Relaxed structures: NbSe2

One point defect at a time was put into a sheet of NbSe2: Se vacancy; Nb vacancy; Se-on-Nb antisite. The perfect cell has 36 atoms. Its lattice was held, and the atoms relaxed.

A neutral Se vacancy in a sheet of NbSe2, 36-atom cell, relaxed in PBE (GPAW):
35
Lattice="10.4294 6.0214 0 -10.4294 6.0214 0 0 0 16.3731" pbc="T T F"
Se -3.476 8.029 6.255
Se 3.476 8.029 6.255
Se -5.146 4.978 6.545
Se 5.146 4.978 6.545
Se 0 8.108 6.545
Se -8.686 5.041 6.564
Se -1.716 5.011 6.564
Se 1.716 5.011 6.564
Se 8.686 5.041 6.564
Se -6.97 8.012 6.564
Se 6.97 8.012 6.564
Nb -3.407 6.286 8.15
Nb 3.407 6.286 8.15
Nb -5.02 8.839 8.15
Nb 5.02 8.839 8.15
Nb -2.002 8.96 8.15
Nb 2.002 8.96 8.15
Nb -6.742 5.9 8.193
Nb 6.742 5.9 8.193
Nb 0 6.265 8.193
Nb -2.123 3.233 8.347
Nb 2.123 3.233 8.347
Nb 0 11.599 8.347
Se -1.692 1.03 9.618
Se 1.692 1.03 9.618
Se 0 3.961 9.618
Se -6.939 4.009 9.947
Se 6.939 4.009 9.947
Se -3.702 4.145 9.878
Se 3.702 4.145 9.878
Se -5.203 7.016 9.947
Se -1.736 7.04 9.947
Se 1.736 7.04 9.947
Se 5.203 7.016 9.947
Se 0 9.775 9.878

A neutral Nb vacancy in a sheet of NbSe2, 36-atom cell, relaxed in PBE (GPAW):
35
Lattice="10.4294 6.0214 0 -10.4294 6.0214 0 0 0 16.3731" pbc="T T F"
Se -3.461 1.998 6.515
Se 3.461 1.998 6.515
Se -5.213 5.015 6.541
Se -1.737 5.02 6.541
Se 1.737 5.02 6.541
Se 5.213 5.015 6.541
Se -3.479 8.028 6.541
Se 0 8.046 6.515
Se 3.479 8.028 6.541
Se 0 1.996 6.554
Se -8.701 5.023 6.554
Se 8.701 5.023 6.554
Nb -1.689 2.925 8.187
Nb 1.689 2.925 8.187
Nb -5.215 3.011 8.187
Nb 5.215 3.011 8.187
Nb -7.052 6.021 8.187
Nb -3.476 6.021 8.187
Nb 0 6.021 8.187
Nb 3.476 6.021 8.187
Nb 7.052 6.021 8.187
Nb -1.689 9.118 8.187
Nb 1.689 9.118 8.187
Se -1.729 0.998 9.819
Se 1.729 0.998 9.819
Se -3.479 4.014 9.832
Se 3.479 4.014 9.832
Se -5.213 7.027 9.832
Se -1.737 7.022 9.832
Se 1.737 7.022 9.832
Se 5.213 7.027 9.832
Se 0 10.047 9.819
Se -6.968 4.023 9.858
Se 0 3.997 9.858
Se 6.968 4.023 9.858

A neutral Se-on-Nb antisite in a sheet of NbSe2, 36-atom cell, relaxed in PBE (GPAW):
36
Lattice="10.4294 6.0214 0 -10.4294 6.0214 0 0 0 16.3731" pbc="T T F"
Se -3.48 2.009 6.526
Se 3.48 2.009 6.526
Se -5.174 4.992 6.461
Se 5.174 4.992 6.461
Se -1.736 5.065 6.461
Se 1.736 5.065 6.461
Se -3.519 8.006 6.461
Se 0 8.025 6.526
Se 3.519 8.006 6.461
Se 0 2.054 6.664
Se -8.65 4.994 6.664
Se 8.65 4.994 6.664
Se 0 0 8.187
Nb -5.215 3.011 8.187
Nb 5.215 3.011 8.187
Nb -1.843 3.192 8.187
Nb 1.843 3.192 8.187
Nb -6.743 6.021 8.187
Nb -3.476 6.021 8.187
Nb 0 6.021 8.187
Nb 3.476 6.021 8.187
Nb 6.743 6.021 8.187
Nb -1.843 8.851 8.187
Nb 1.843 8.851 8.187
Se -1.779 1.027 9.709
Se 1.779 1.027 9.709
Se 0 9.988 9.709
Se -6.95 4.012 9.847
Se 0 4.018 9.847
Se 6.95 4.012 9.847
Se -3.519 4.036 9.912
Se 3.519 4.036 9.912
Se -1.736 6.977 9.912
Se 1.736 6.977 9.912
Se -5.174 7.05 9.912
Se 5.174 7.05 9.912
